Relaxed structures: Ag3In

In Ag3In, every Ag atom was replaced by Ni, Cu or Au. Each began in the structure of Ag3In, and the atoms and the lattice relaxed within its symmetry.

Cu3In (Pm-3m), relaxed in PBEsol (our DFT code):
{"group": "Pm-3m", "cell": {"a": 3.79}, "sites": [["Cu", "3c", 0, 0.5, 0.5], ["In", "1a", 0, 0, 0]]}

Au3In (Pm-3m), relaxed in PBEsol (our DFT code):
{"group": "Pm-3m", "cell": {"a": 4.155}, "sites": [["Au", "3c", 0, 0.5, 0.5], ["In", "1a", 0, 0, 0]]}

Au3In (Pm-3m), relaxed in LDA (VASP):
{"group": "Pm-3m", "cell": {"a": 4.124}, "sites": [["Au", "3c", 0, 0.5, 0.5], ["In", "1a", 0, 0, 0]]}

Cu3In (Pm-3m), held on the lattice of Ag3In, relaxed in PBEsol (our DFT code):
{"group": "Pm-3m", "cell": {"a": 4.14}, "sites": [["Cu", "3c", 0, 0.5, 0.5], ["In", "1a", 0, 0, 0]]}
